Relaxed structures: Ti2N

Films of Ti2N with (100) faces were cut to different thicknesses. Each has the bulk's composition, and bare surfaces. The in-plane lattice was held at the bulk's, and all atoms relaxed.

The (100) surface of Ti2N (P42/mnm), 5.0 Å film, relaxed in PBE (Quantum ESPRESSO):
6
Lattice="4.9537 0 0 0 3.0341 0 0 0 17.4897" pbc="T T F"
Ti 3.654 0 6.873
N 2.512 1.517 7.422
Ti 1.264 0 8.185
Ti 3.741 1.517 9.305
N 0.035 0 10.068
Ti 1.178 1.517 10.616

The (100) surface of Ti2N (P42/mnm), 7.4 Å film, relaxed in PBE (Quantum ESPRESSO):
9
Lattice="4.9537 0 0 0 3.0341 0 0 0 19.9669" pbc="T T F"
Ti 3.579 0 6.809
N 2.45 1.517 7.379
Ti 1.253 0 8.233
Ti 3.757 1.517 9.186
N 0 0 9.983
Ti 1.196 1.517 10.781
Ti 3.701 0 11.734
N 2.504 1.517 12.588
Ti 1.375 0 13.158

The (100) surface of Ti2N (P42/mnm), 9.9 Å film, relaxed in PBE (Quantum ESPRESSO):
12
Lattice="4.9537 0 0 0 3.0341 0 0 0 22.4442" pbc="T T F"
Ti 3.614 0 6.782
N 2.483 1.517 7.356
Ti 1.322 0 8.264
Ti 3.799 1.517 9.135
N 0.015 0 9.956
Ti 1.15 1.517 10.824
Ti 3.627 0 11.62
N 2.492 1.517 12.488
Ti 1.322 0 13.309
Ti 3.799 1.517 14.18
N 0.006 0 15.088
Ti 1.137 1.517 15.662

The (100) surface of Ti2N (P42/mnm), 12.4 Å film, relaxed in PBE (Quantum ESPRESSO):
15
Lattice="4.9537 0 0 0 3.0341 0 0 0 24.9214" pbc="T T F"
Ti 3.584 0 6.771
N 2.455 1.517 7.351
Ti 1.328 0 8.297
Ti 3.79 1.517 9.103
N 4.946 0 9.95
Ti 1.091 1.517 10.858
Ti 3.577 0 11.561
N 2.477 1.517 12.461
Ti 1.377 0 13.36
Ti 3.863 1.517 14.063
N 0.007 0 14.971
Ti 1.164 1.517 15.819
Ti 3.625 0 16.624
N 2.499 1.517 17.571
Ti 1.37 0 18.151
